Relaxed structures: ZrMo2

In ZrMo2, one Mo atom in 16 was replaced by Mn, Ta or W. All runs used one cell of 24 atoms, in which the atoms and the lattice relaxed.

Mn substituting for Mo in ZrMo2 (Fd-3m), 1 in 16, relaxed in PBEsol (GPAW):
{"group": "R-3m", "cell": {"a": 10.618, "c": 12.926}, "sites": [["Mn", "3b", 0, 0, 0.5], ["Mo", "9d", 0, 0.5, 0.5], ["Mo", "18f", 0, 0.2509, 0], ["Mo", "18h", 0.0823, 0.1645, 0.6632], ["Zr", "6c", 0, 0, 0.1262], ["Zr", "18h", 0.001, 0.5005, 0.1251]]}

Ta substituting for Mo in ZrMo2 (Fd-3m), 1 in 16, relaxed in PBEsol (GPAW):
{"group": "R-3m", "cell": {"a": 10.638, "c": 13.127}, "sites": [["Mo", "9d", 0, 0.5, 0.5], ["Mo", "18f", 0, 0.2498, 0], ["Mo", "18h", 0.0837, 0.1673, 0.6686], ["Ta", "3b", 0, 0, 0.5], ["Zr", "6c", 0, 0, 0.1239], ["Zr", "18h", 0.0004, 0.5002, 0.875]]}

W substituting for Mo in ZrMo2 (Fd-3m), 1 in 16, relaxed in PBEsol (GPAW):
{"group": "R-3m", "cell": {"a": 10.639, "c": 13.058}, "sites": [["Mo", "9d", 0, 0.5, 0.5], ["Mo", "18f", 0, 0.2498, 0], ["Mo", "18h", 0.0835, 0.1669, 0.667], ["W", "3b", 0, 0, 0.5], ["Zr", "6c", 0, 0, 0.1248], ["Zr", "18h", 0.0007, 0.5003, 0.125]]}
